Mg2La4Ir5RhGa8 (I-42m)

Mg2La4Ir5RhGa8 was derived from MgLa2Ir3Ga4 (P-4m2) by replacing 16.7% of the Ir by Rh in an ordered pattern.

Method
The geometry is from r2SCAN (VASP, 450 eV cutoff) under symmetry constraints. Values from PBEsol (VASP) and the machine-learned potential PET-OMAD-S follow a separate relaxation.

Computing times, on virtual CPUs of a shared Intel Xeon server
Method | k-points | One run
r2SCAN (VASP) | 5×5×5 | 3.3 min on 16 CPUs
PBEsol (VASP) | 5×5×5 | 4.3 min on 8 CPUs
PET-OMAD-S | n/a | under 1 s on 1 CPU
One run is the wall time to compute the 20-atom cell from scratch, at fixed geometry with those k-points, plus any analysis of its bands, orbitals and charges, which differs between methods.

The density of states is a broadened average over interpolated bands, and can be 20% or more from the value at the Fermi level itself. The k-mesh alone can make changes of about 3% in the density of states, so its trend here is hardly resolved.

Properties
Method | Formation energy (eV/atom) | Volume per atom (Å³) | Density of states within 0.4 eV of E_F (states/eV per atom)
r2SCAN | −0.730 | 19.61 | 0.66
PBEsol | −0.630 | 19.17 | 0.67
PET-OMAD-S | −0.635 | 19.17 | n/a

It has no band gap in r2SCAN.

Stability
At 0 K, PET-OMAD-S finds almost no stiffness against one strain.

Structure
The crystal is tetragonal (I-42m). Its primitive cell in fractional coordinates:
a, b, c = 5.938, 5.938, 11.893 Å; α, β, γ = 104.46°, 104.46°, 90°
Mg 0 0 0
Mg 0.5 0.5 0
Ga 0.2496 0.7496 0.4992
Ga 0.7504 0.2504 0.5008
Ga 0.25 0.25 0.5
Ga 0.75 0.75 0.5
Ga 0.676 0.176 0.8592
Ga 0.1832 0.6832 0.8592
Ga 0.8168 0.824 0.1408
Ga 0.324 0.3168 0.1408
La 0.381 0.881 0.2653
La 0.8843 0.3843 0.2653
La 0.1157 0.119 0.7347
La 0.619 0.6157 0.7347
Rh 0 0.5 0
Ir 0.5 0 0
Ir 0.5635 0.0635 0.6301
Ir 0.0666 0.5666 0.6301
Ir 0.9334 0.9365 0.3699
Ir 0.4365 0.4334 0.3699